Relaxed structures: Cu2O

A uniaxial stress strained Cu2O along [111]. Positive strain is tensile. The atoms and the rest of the lattice relaxed, so that the only stress is the imposed one.

Cu2O (Pn-3m), -3% uniaxial strain along [111], relaxed in PBEsol (GPAW):
{"group": "R-3m", "cell": {"a": 6.094, "c": 7.138}, "sites": [["Cu", "3b", 0, 0, 0.5], ["Cu", "9d", 0, 0.5, 0.5], ["O", "6c", 0, 0, 0.2426]]}

Cu2O (Pn-3m), -1.5% uniaxial strain along [111], relaxed in PBEsol (GPAW):
{"group": "R-3m", "cell": {"a": 6.052, "c": 7.249}, "sites": [["Cu", "3b", 0, 0, 0.5], ["Cu", "9d", 0, 0.5, 0.5], ["O", "6c", 0, 0, 0.2464]]}

Cu2O (Pn-3m), +1.5% uniaxial strain along [111], relaxed in PBEsol (GPAW):
{"group": "R-3m", "cell": {"a": 5.964, "c": 7.469}, "sites": [["Cu", "3a", 0, 0, 0], ["Cu", "9e", 0, 0.5, 0], ["O", "6c", 0, 0, 0.2465]]}

Cu2O (Pn-3m), +3% uniaxial strain along [111], relaxed in PBEsol (GPAW):
{"group": "R-3m", "cell": {"a": 5.917, "c": 7.58}, "sites": [["Cu", "3a", 0, 0, 0], ["Cu", "9e", 0, 0.5, 0], ["O", "6c", 0, 0, 0.2431]]}

Cu2O (Pn-3m), +3% uniaxial strain along [111], other dimensions held, relaxed in PBEsol (GPAW):
{"group": "R-3m", "cell": {"a": 6.009, "c": 7.58}, "sites": [["Cu", "3a", 0, 0, 0], ["Cu", "9e", 0, 0.5, 0], ["O", "6c", 0, 0, 0.2456]]}
